Magnetic moments of HoTiFe8Co3 (Imm2)

The starting structure is Materials Project mp-1224012.

Method
VASP relaxed the atoms and the lattice in PBE, with PBE PAW potentials (Ti_pv, Fe_pv, Co, Ho_3), a 520 eV cutoff, Gaussian smearing of 0.1 eV and 6×6×6 k-points along the computed cell's own vectors. The spins are collinear and spin–orbit coupling is left out, so no moment has an orbital part. An atom's moment is the part within a sphere round it, so the atoms' moments needn't add up to the cell's. In a test, such moments on V to Ni lay typically 0.2 to 0.4 μB from measured ordered moments.

Computing times, on virtual CPUs of a shared Intel Xeon server
Method | k-points | Work | Runs | Total CPU time
PBE (VASP) | 6×6×6 | 1 cell of 13 atoms, relaxed | 6 | 70 h
A total includes any relaxation, mostly from another method's geometry, and further runs for band edges, spin states, other properties or references, whose cells and meshes can differ.

The 4f electrons of Ho are frozen in the core, as in Ho³⁺, so no computed moment includes theirs. By Hund's rules the free ion has 10 μB, from spin and orbit together, and a crystal's field can lower that. The PBE formation energy is against the pure elements, each relaxed by the same method, and has no fitted corrections. In a test on known compounds, such values lay typically 0.05 eV per atom from measured enthalpies, and over 0.18 in one case of ten. It doesn't show whether the crystal is stable against other compounds.

Structure
The crystal is orthorhombic (Imm2). Its 13-atom cell in fractional coordinates:
a, b, c = 6.396, 6.396, 6.396 Å; α, β, γ = 136.86°, 97.83°, 97.71°
Ti 0.3774 0.3774 0
Fe 0.7654 0.2654 0.5
Fe 0.2265 0.7265 0.5
Fe 0.2171 0.5 0.7171
Fe 0.7829 0.5 0.2829
Fe 0.4987 0.9981 0.0015
Fe 0.4987 0.4972 0.5006
Fe 0.9967 0.9981 0.4994
Fe 0.9967 0.4972 0.9985
Co 0.6508 0.6508 0
Co 0.6395 0.9971 0.6424
Co 0.3547 0.9971 0.3576
Ho 0.9951 0.9951 0

Spin moments in μB, without the 4f electrons of Ho, in the same order of atoms:
PBE: −0.70 2.28 2.12 2.28 2.28 1.92 1.92 1.92 1.92 1.18 1.59 1.59 −0.44

Results
Property | Method and value
Net spin moment of the 13-atom cell, without the 4f electrons of Ho | PBE gives 19.44 μB
Formation energy | PBE gives −0.108 eV/atom
Volume | PBE gives 12.80 Å³ per atom

In PBE the state given has antiparallel spins that don't cancel, and no gap or one of under 0.1 eV. Its spins started with sizes of 3 μB on Fe and 2.5 μB on Co. The crystal was first relaxed from a start with parallel spins, and one other pattern of signs was then tried at that geometry. That ended with much the same moments as the first. An order that wasn't tried may lie lower. The relaxation kept the symmetry of the atoms and their starting spins. Any distortions of under 0.02 Å were then averaged out.